Relaxed structures: YMnAlS4

One point defect at a time was put into YMnAlS4: Al vacancy; Y-on-Mn antisite; Y vacancy. The perfect cell has 28 atoms. Its lattice was held, and the atoms relaxed.

YMnAlS4 (Imma), spin-polarized, not the ground state, relaxed in PBEsol:
{"group": "Imma", "cell": {"a": 7.409, "b": 7.475, "c": 10.44}, "sites": [["Al", "4e", 0, 0.25, 0.6305], ["Mn", "4c", 0.25, 0.25, 0.25], ["S", "8h", 0, 0.0132, 0.2572], ["S", "8i", 0.2424, 0.25, 0.4948], ["Y", "4a", 0, 0, 0]]}

A neutral Al vacancy in YMnAlS4 (Imma), 28-atom cell, spin-polarized, not the ground state, relaxed in PBEsol:
27
Lattice="-7.4088 0 0 0 -7.4751 0 0 0 10.4402" pbc="T T T"
S -5.519 -1.869 0.072
S -1.89 -1.869 0.072
S -3.704 -3.453 2.579
Mn -5.419 -1.869 2.65
Mn -1.989 -1.869 2.65
S -3.704 -0.284 2.579
S 0 -3.597 2.713
S 0 -0.141 2.713
Al 0 -5.606 3.884
Y -3.704 -3.724 5.218
S -5.624 -1.869 5.188
S -1.784 -1.869 5.188
Y -3.704 -0.013 5.218
S -5.62 -5.606 5.355
S -1.788 -5.606 5.355
Al 0 -1.869 6.58
S 0 -7.362 7.716
S 0 -3.85 7.716
S -3.704 -7.375 7.903
Mn -5.585 -5.606 7.869
Mn -1.823 -5.606 7.869
S -3.704 -3.838 7.903
Al -3.704 -1.869 9.147
S -5.515 -5.606 10.145
S -1.894 -5.606 10.145
Y 0 -7.414 10.409
Y 0 -3.798 10.409

A neutral Y-on-Mn antisite in YMnAlS4 (Imma), 28-atom cell, spin-polarized, not the ground state, relaxed in PBEsol:
{"group": "P2/m", "cell": {"a": 7.409, "b": 7.475, "c": 10.44, "beta": 90.0}, "sites": [["Al", "2m", 0.2482, 0, 0.6169], ["Al", "2n", 0.2541, 0.5, 0.8763], ["Mn", "1a", 0, 0, 0], ["Mn", "1f", 0, 0.5, 0.5], ["Mn", "1h", 0.5, 0.5, 0.5], ["S", "2m", 0.013, 0, 0.7569], ["S", "2m", 0.499, 0, 0.2565], ["S", "2n", 0.014, 0.5, 0.7421], ["S", "2n", 0.4985, 0.5, 0.7454], ["S", "4o", 0.2391, 0.2481, 0.9981], ["S", "4o", 0.2499, 0.2643, 0.5105], ["Y", "1d", 0.5, 0, 0], ["Y", "4o", 0.2408, 0.2524, 0.2576]]}

A neutral Y vacancy in YMnAlS4 (Imma), 28-atom cell, spin-polarized, not the ground state, relaxed in PBEsol:
{"group": "P2/m", "cell": {"a": 7.475, "b": 7.409, "c": 10.44, "beta": 90.0}, "sites": [["Al", "2m", 0.2655, 0, 0.6268], ["Al", "2n", 0.237, 0.5, 0.8954], ["Mn", "4o", 0.2621, 0.25, 0.2412], ["S", "2m", 0.0002, 0, 0.7404], ["S", "2m", 0.4778, 0, 0.2508], ["S", "2n", 0.0295, 0.5, 0.2382], ["S", "2n", 0.4925, 0.5, 0.7591], ["S", "4o", 0.2508, 0.2412, 0.4825], ["S", "4o", 0.2642, 0.2474, 0.0151], ["Y", "1a", 0, 0, 0], ["Y", "1f", 0, 0.5, 0.5], ["Y", "1h", 0.5, 0.5, 0.5]]}
